Computed properties of AlIn7P2Sb6 (Pm)

This crystal was modelled from Ga4PSb3 (R3m; itself made from GaSb by substitution) by replacing Ga by Al, then replacing 87.5% of the Al by In in an ordered pattern.

Method
The geometry is from r2SCAN (VASP, 450 eV cutoff) under symmetry constraints. Values from the machine-learned potential PET-OMat-S follow a separate relaxation.

Computing times, on virtual CPUs of a shared Intel Xeon server
Method | k-points | One run
r2SCAN (VASP) | 7×4×2 | 2.7 min on 8 CPUs
HSE06 (VASP) | 8×4×2 | 33 min on 16 CPUs
PET-OMat-S | n/a | under 1 s on 1 CPU
One run is the wall time to compute the 16-atom cell from scratch, at fixed geometry with those k-points, plus any analysis of its bands, orbitals and charges, which differs between methods. HSE06 (VASP) takes its exact exchange from every second k-point along each axis.

The formation energy's elemental references include orthorhombic P. The density of states is a broadened average over interpolated bands, and can be 20% or more from the value at the Fermi level itself.

Structure
The crystal is monoclinic (Pm). Its primitive cell in extended XYZ format, in Å:
16
Lattice="-2.2412 3.8819 0 6.7271 3.8839 -0.0015 -2.2399 -1.2932 -14.7111" pbc="T T T"
P -0.104 2.528 -11.855
P 4.596 2.653 -11.902
In -0.015 2.579 -14.424
In 4.511 2.604 -14.464
In -0.002 2.587 -3.61
In 4.488 2.591 -3.583
In 2.214 1.278 -7.448
In -2.215 1.309 -7.471
In 2.262 3.894 -11.232
Al -0.02 -0.012 -11.261
Sb 0.004 2.591 -0.807
Sb 4.487 2.591 -0.748
Sb 4.486 5.178 -4.644
Sb 2.243 1.295 -4.629
Sb -0.002 -0.001 -8.566
Sb 2.245 3.884 -8.415

Properties
Property | r2SCAN | PET-OMat-S
Formation energy (eV/atom) | −0.224 | −0.100
Volume per atom (Å³) | 32.01 | 33.08
Bulk modulus (GPa) | n/a | 41
Density of states within 0.4 eV of E_F (states/eV per atom) | 0.06 | n/a

It has no band gap in r2SCAN, and the states at the Fermi level are mainly Sb p. It has none in HSE06 either.

Stability
At 0 K, PET-OMat-S finds no imaginary vibration in a supercell of 64 atoms. Its r2SCAN energy of mixing from Al4PSb3 and In4PSb3 in the R3m structure is +17 meV/atom.